Trigonal Ga2Al2PBi3 from first principles

Ga2Al2PBi3 was derived from Ga2Al2PAs3 (P3m1; itself made from GaAs by substitution) by replacing As by Bi.

Structure relaxed by r2SCAN in our DFT code. Relaxed separately: PBEsol (our DFT code).

Computing times, on virtual CPUs of a shared AMD EPYC server
Method | k-points | One run
r2SCAN (our DFT code) | 8×8×2 | 72 s on 1 CPU
PBEsol (our DFT code) | 8×8×2 | 36 s on 1 CPU
LAK (VASP) | 8×8×2 | not given
TASK (VASP) | 8×8×2 | not given
HSE06 (our DFT code) | 8×8×2 | 94 s on 4 CPUs
PBE0 (VASP) | 4×4×1 | not given
One run is the wall time to compute the 8-atom cell from scratch, at fixed geometry with those k-points, plus any analysis of its bands, orbitals and charges, which differs between methods.

The formation energy's elemental references include orthorhombic P. For the thermal conductivity, force constants were fitted to randomly displaced supercells, with k-meshes of their own, for the phonons' Boltzmann equation with three-phonon, four-phonon and isotope scattering. The crystal is perfect, ordered and at its 0 K volume, and conduction and scattering by electrons are left out. With r2SCAN or PBEsol, half of about 90 measured crystals came within a fifth and nine in ten within a factor of 2, not counting the softest and most anharmonic, for which no value is given. Where a gap was too narrow for Born charges, long-range dipole forces are left out, which in tests changed a value by up to about 10%. A random alloy can conduct several times less than an ordered one, and tens of times less if its masses differ widely. A learned potential lacks long-range dipole forces, and is typically 10 to 25% from DFT. A review of the runs doubts the band gap from PBE0 (VASP), as the k-mesh, or the interpolation on it, may be too coarse.

Property | Method and value
Formation energy (eV/atom) | r2SCAN gives −0.087, PBEsol gives 0.010
Volume per atom (Å³) | r2SCAN gives 28.85, PBEsol gives 28.56
Mean lattice thermal conductivity at 300 K (W/(m K)) | r2SCAN gives 8.6
Bulk modulus (GPa) | PBEsol gives 48

It has no band gap in r2SCAN. It has none in HSE06 either. Local-orbital PBEsol in the program CP2K has no result, as it failed a test of convergence. The hybrid PBE0 in our DFT code has no result, as its electronic state failed the program's own checks.

At 0 K, r2SCAN finds no imaginary vibration at the zone centre.

data_Ga2Al2PBi3
_symmetry_space_group_name_H-M 'P3m1'
_symmetry_Int_Tables_number 156
_cell_length_a 4.322
_cell_length_b 4.322
_cell_length_c 14.268
_cell_angle_alpha 90
_cell_angle_beta 90
_cell_angle_gamma 120
loop_
_atom_site_label
_atom_site_fract_x
_atom_site_fract_y
_atom_site_fract_z
Al1 0.6667 0.3333 0.2303
Al2 0.3333 0.6667 0.0203
P1 0.3333 0.6667 0.1878
Ga1 0.3333 0.6667 0.4945
Ga2 0.6667 0.3333 0.7565
Bi1 0.6667 0.3333 0.4242
Bi2 0.3333 0.6667 0.6865
Bi3 0.6667 0.3333 0.9478